Relaxed structures: GeBi2Se2Te2

A uniaxial stress strained a sheet of GeBi2Se2Te2 in its plane, at right angles to a shortest lattice vector. Positive strain is tensile. The atoms and the rest of the lattice relaxed, so that the only stress is the imposed one.

A sheet of GeBi2Se2Te2, relaxed in PBE (VASP):
7
Lattice="0 4.2343 0 -3.667 -2.1171 0 0 0 23.6633" pbc="T T F"
Te 0 0 6.381
Ge -1.222 2.117 7.812
Se -2.445 0 10.016
Bi 0 0 11.576
Se -1.222 2.117 13.483
Bi -2.445 0 15.413
Te 0 0 17.224

A sheet of GeBi2Se2Te2, -2% uniaxial strain in its plane, at right angles to a shortest lattice vector, relaxed in PBE (VASP):
7
Lattice="0 4.2491 0 -3.5939 -2.1245 0 0 0 23.6633" pbc="T T F"
Te -0.061 0 6.332
Ge -1.248 2.125 7.782
Se -2.416 0 9.995
Bi -0.001 0 11.573
Se -1.176 2.125 13.503
Bi -2.351 0 15.445
Te -3.528 2.125 17.276

A sheet of GeBi2Se2Te2, -1% uniaxial strain in its plane, at right angles to a shortest lattice vector, relaxed in PBE (VASP):
7
Lattice="0 4.2401 0 -3.6305 -2.1201 0 0 0 23.6633" pbc="T T F"
Te -0.027 0 6.357
Ge -1.232 2.12 7.799
Se -2.43 0 10.003
Bi -0.001 0 11.573
Se -1.2 2.12 13.493
Bi -2.401 0 15.429
Te -3.601 2.12 17.251

A sheet of GeBi2Se2Te2, +1% uniaxial strain in its plane, at right angles to a shortest lattice vector, relaxed in PBE (VASP):
7
Lattice="0 4.2219 0 -3.7039 -2.111 0 0 0 23.6633" pbc="T T F"
Te -3.669 2.111 6.399
Ge -1.204 2.111 7.824
Se -2.461 0 10.024
Bi 0 0 11.576
Se -1.248 2.111 13.477
Bi -2.494 0 15.401
Te -0.036 0 17.205

A sheet of GeBi2Se2Te2, +2% uniaxial strain in its plane, at right angles to a shortest lattice vector, relaxed in PBE (VASP):
7
Lattice="0 4.2111 0 -3.7405 -2.1056 0 0 0 23.6633" pbc="T T F"
Te -3.681 2.106 6.416
Ge -1.196 2.106 7.835
Se -2.476 0 10.033
Bi -3.738 2.106 11.577
Se -1.269 2.106 13.471
Bi -2.537 0 15.389
Te -0.065 0 17.185

A sheet of GeBi2Se2Te2, +2% uniaxial strain in its plane, at right angles to a shortest lattice vector, other dimensions held, relaxed in PBE (VASP):
7
Lattice="0 4.2345 0 -3.7405 -2.1173 0 0 0 23.6633" pbc="T T F"
Te -3.692 2.117 6.436
Ge -1.204 2.117 7.851
Se -2.48 0 10.038
Bi -3.74 2.117 11.575
Se -1.265 2.117 13.464
Bi -2.53 0 15.376
Te -0.052 0 17.167
